Relaxed structures: SbP

One point defect at a time was put into SbP: Sb-on-P antisite; Sb vacancy; P-on-Sb antisite. The perfect cell has 36 atoms. Its lattice was held, and the atoms relaxed.

A neutral Sb-on-P antisite in SbP (P-1), 36-atom cell, relaxed in r2SCAN+D3(BJ):
36
Lattice="7.9846 5.8119 -1.0537 4.7414 -8.2087 -4.0328 -8.0181 3.3995 -6.0689" pbc="T T T"
P 1.512 -1.822 -9.94
Sb 1.486 0.764 -9.776
Sb 4.727 0.786 -9.767
Sb -1.589 3.586 -7.571
Sb 1.38 3.552 -7.509
Sb 4.913 3.609 -7.511
P 1.506 6.125 -7.404
P -1.651 6.17 -7.408
Sb 3.327 -2.361 -6.496
Sb -0.109 -2.2 -6.462
Sb 6.363 -2.176 -6.452
Sb 9.557 -2.15 -6.514
Sb 3.157 0.498 -6.511
P -3.293 0.379 -6.344
P -0.114 0.372 -6.245
P 6.411 0.398 -6.206
P -0.068 6.424 -5.918
P 3.088 6.354 -5.905
P 1.617 -5.376 -5.254
P 4.77 -5.432 -5.289
P -1.746 0.658 -4.831
P 8.044 0.658 -4.786
P 1.411 0.679 -4.709
P 4.876 0.738 -4.693
Sb -4.983 3.135 -4.664
Sb -1.635 3.23 -4.698
Sb 1.326 3.246 -4.636
Sb 4.965 3.301 -4.643
P 3.215 -5.18 -3.773
P 6.376 -5.21 -3.824
Sb 3.29 -2.589 -3.659
Sb -0.043 -2.571 -3.597
Sb 6.364 -2.632 -3.594
Sb 0.022 0.197 -1.476
Sb 3.084 0.154 -1.427
P 3.186 2.736 -1.308

A neutral Sb-on-P antisite in SbP (P-1), 36-atom cell, relaxed in rVV10:
36
Lattice="8.1426 5.9484 -1.0851 4.8411 -8.3912 -4.0517 -8.1755 3.499 -6.1327" pbc="T T T"
P 1.545 -1.831 -10.025
Sb 1.512 0.809 -9.863
Sb 4.848 0.835 -9.858
Sb -1.599 3.704 -7.673
Sb 1.427 3.668 -7.61
Sb 4.994 3.719 -7.618
P -1.678 6.341 -7.489
P 1.541 6.295 -7.484
Sb 3.36 -2.395 -6.577
Sb 9.722 -2.191 -6.594
Sb 3.222 0.521 -6.584
Sb -0.103 -2.229 -6.544
Sb 6.492 -2.21 -6.526
P -3.357 0.408 -6.394
P -0.116 0.4 -6.311
P 6.547 0.418 -6.281
P 3.152 6.531 -5.967
P -0.063 6.599 -5.981
P 1.65 -5.5 -5.302
P 4.873 -5.54 -5.338
P -1.768 0.689 -4.871
P 1.436 0.704 -4.752
P 8.21 0.682 -4.842
P 4.988 0.753 -4.741
Sb -5.075 3.231 -4.688
Sb -1.652 3.316 -4.735
Sb 1.367 3.326 -4.665
Sb 5.056 3.373 -4.682
P 3.283 -5.301 -3.803
P 6.503 -5.319 -3.845
Sb 3.342 -2.659 -3.684
Sb 6.497 -2.689 -3.611
Sb -0.036 -2.629 -3.615
Sb 0.043 0.219 -1.514
Sb 3.142 0.164 -1.458
P 3.246 2.799 -1.329

A neutral Sb vacancy in SbP (P-1), 36-atom cell, relaxed in r2SCAN+D3(BJ) (doubtful: the result may have an error that comes from the set-up or the analysis):
35
Lattice="7.9846 5.8119 -1.0537 4.7414 -8.2087 -4.0328 -8.0181 3.3995 -6.0689" pbc="T T T"
P 1.548 -1.774 -9.894
P -1.612 -1.763 -9.734
Sb 1.393 0.802 -9.718
Sb 4.893 3.516 -7.574
Sb -1.556 3.698 -7.478
P 1.594 6.212 -7.489
Sb 1.351 3.648 -7.407
Sb 9.638 -2.27 -6.497
Sb -0.172 -2.199 -6.475
Sb 3.316 -2.227 -6.514
Sb 6.279 -2.179 -6.516
P -0.038 7.271 -6.435
P -3.217 0.295 -6.34
P 3.172 0.346 -6.314
P -0.058 0.391 -6.29
P 6.314 0.413 -6.34
P 3.139 6.384 -5.93
P 1.61 -5.51 -5.276
P 4.75 -5.642 -5.004
P 7.954 0.578 -4.891
P -1.668 0.622 -4.82
P 1.573 0.581 -4.823
P 4.746 0.628 -4.813
Sb -4.718 3.153 -4.659
Sb 4.627 3.212 -4.712
Sb -1.808 3.204 -4.632
Sb 1.684 3.177 -4.582
P 3.077 -5.217 -3.669
Sb 3.035 -2.629 -3.661
Sb 0.106 -2.644 -3.637
Sb 6.493 -2.571 -3.648
Sb 3.117 0.162 -1.416
P 6.299 2.89 -1.419
Sb 0.014 -0.045 -1.278
P 3.156 2.735 -1.202

A neutral Sb vacancy in SbP (P-1), 36-atom cell, relaxed in rVV10 (doubtful: the result may have an error that comes from the set-up or the analysis):
35
Lattice="8.1426 5.9484 -1.0851 4.8411 -8.3912 -4.0517 -8.1755 3.499 -6.1327" pbc="T T T"
P 1.588 -1.78 -9.976
P -1.644 -1.772 -9.83
Sb 1.427 0.853 -9.793
Sb 4.974 3.637 -7.67
Sb -1.584 3.801 -7.556
P 1.629 6.379 -7.565
Sb 1.387 3.756 -7.497
Sb 9.837 -2.303 -6.57
Sb -0.183 -2.221 -6.572
Sb 3.383 -2.248 -6.624
Sb 6.41 -2.21 -6.617
P -0.036 7.419 -6.47
P -3.282 0.333 -6.384
P -0.06 0.424 -6.358
P 3.231 0.38 -6.401
P 6.448 0.439 -6.436
P 3.202 6.558 -5.982
P 1.643 -5.625 -5.317
P 4.849 -5.776 -5.052
P 8.107 0.609 -4.952
P -1.69 0.647 -4.854
P 1.609 0.6 -4.876
P 4.847 0.647 -4.887
Sb -4.812 3.247 -4.681
Sb 4.728 3.286 -4.746
Sb -1.836 3.286 -4.647
Sb 1.722 3.251 -4.611
P 3.151 -5.324 -3.696
Sb 0.114 -2.696 -3.676
Sb 3.106 -2.68 -3.704
Sb 6.617 -2.62 -3.68
Sb 3.181 0.173 -1.44
P 6.432 2.952 -1.435
Sb 0.016 -0.062 -1.258
P 3.224 2.802 -1.224

A neutral P-on-Sb antisite in SbP (P-1), 36-atom cell, relaxed in r2SCAN+D3(BJ) (doubtful: the result may have an error that comes from the set-up or the analysis):
36
Lattice="7.9846 5.8119 -1.0537 4.7414 -8.2087 -4.0328 -8.0181 3.3995 -6.0689" pbc="T T T"
P 4.534 0.643 -9.952
P 1.545 -1.717 -9.851
Sb 1.924 0.858 -9.724
Sb 4.751 3.583 -7.576
Sb -1.657 3.592 -7.475
Sb 1.546 3.683 -7.457
P -1.657 6.156 -7.338
P 1.566 6.27 -7.325
Sb -0.154 -2.205 -6.463
Sb 3.212 -2.219 -6.499
Sb 6.194 -2.246 -6.508
Sb 9.65 -2.191 -6.52
P 6.316 0.333 -6.382
P 3.145 0.359 -6.35
P -3.241 0.35 -6.286
P -0.062 0.381 -6.32
P -0.071 6.629 -5.889
P 3.17 6.485 -5.844
P 1.563 -5.42 -5.301
P 4.736 -5.525 -5.231
P 1.558 0.607 -4.855
P 4.747 0.619 -4.877
P 7.911 0.569 -4.891
P -1.637 0.618 -4.813
Sb 1.613 3.195 -4.659
Sb 4.756 3.197 -4.706
Sb -1.711 3.195 -4.611
Sb -4.684 3.254 -4.647
P 3.13 -5.18 -3.781
P 6.336 -5.204 -3.763
Sb 6.199 -2.627 -3.651
Sb -0.145 -2.658 -3.648
Sb 3.244 -2.594 -3.618
Sb 3.316 0.279 -1.416
Sb -0.103 0.108 -1.348
P 3.206 2.871 -1.225

A neutral P-on-Sb antisite in SbP (P-1), 36-atom cell, relaxed in rVV10 (doubtful: the result may have an error that comes from the set-up or the analysis):
36
Lattice="8.1426 5.9484 -1.0851 4.8411 -8.3912 -4.0517 -8.1755 3.499 -6.1327" pbc="T T T"
P 4.642 0.671 -10.039
P 1.58 -1.741 -9.944
Sb 1.965 0.888 -9.797
Sb 4.857 3.682 -7.68
Sb -1.69 3.701 -7.57
Sb 1.556 3.778 -7.56
P -1.69 6.321 -7.434
P 1.594 6.422 -7.435
Sb 6.334 -2.264 -6.589
Sb 3.291 -2.244 -6.575
Sb 9.839 -2.217 -6.59
Sb -0.159 -2.238 -6.54
P -3.304 0.37 -6.356
P -0.061 0.404 -6.389
P 3.211 0.39 -6.414
P 6.452 0.372 -6.444
P -0.068 6.802 -5.97
P 3.227 6.638 -5.93
P 4.836 -5.633 -5.265
P 1.599 -5.527 -5.327
P -1.669 0.643 -4.862
P 1.59 0.633 -4.9
P 8.075 0.608 -4.928
P 4.846 0.654 -4.921
Sb -4.803 3.326 -4.689
Sb 1.642 3.277 -4.698
Sb 4.854 3.287 -4.745
Sb -1.757 3.274 -4.644
P 3.202 -5.284 -3.792
P 6.475 -5.308 -3.786
Sb -0.129 -2.7 -3.658
Sb 6.356 -2.676 -3.667
Sb 3.326 -2.642 -3.63
Sb 3.365 0.286 -1.456
Sb -0.102 0.125 -1.37
P 3.268 2.934 -1.257
